Relaxed structures: GaN

One point defect at a time was put into GaN: N vacancy; Ga vacancy; H interstitial. The perfect cell has 36 atoms. Its lattice was held, and the atoms relaxed.

A neutral H interstitial in GaN (P63mc), 36-atom cell, relaxed in LDA (CP2K):
{"group": "R3m", "cell": {"a": 9.501, "c": 15.503}, "sites": [["Ga", "3a", 0, 0, 0.1965], ["Ga", "3a", 0, 0, 0.5574], ["Ga", "3a", 0, 0, 0.8883], ["Ga", "9b", 0.2182, 0.4365, 0.0627], ["Ga", "9b", 0.2198, 0.4396, 0.7175], ["Ga", "9b", 0.2219, 0.4438, 0.3902], ["Ga", "18c", 0.0028, 0.3348, 0.89], ["H", "3a", 0, 0, 0.3091], ["N", "3a", 0, 0, 0.0146], ["N", "3a", 0, 0, 0.3769], ["N", "3a", 0, 0, 0.683], ["N", "9b", 0.2188, 0.4376, 0.8419], ["N", "9b", 0.2208, 0.4415, 0.1863], ["N", "9b", 0.2216, 0.4432, 0.5159], ["N", "18c", 0, 0.3303, 0.3479]]}
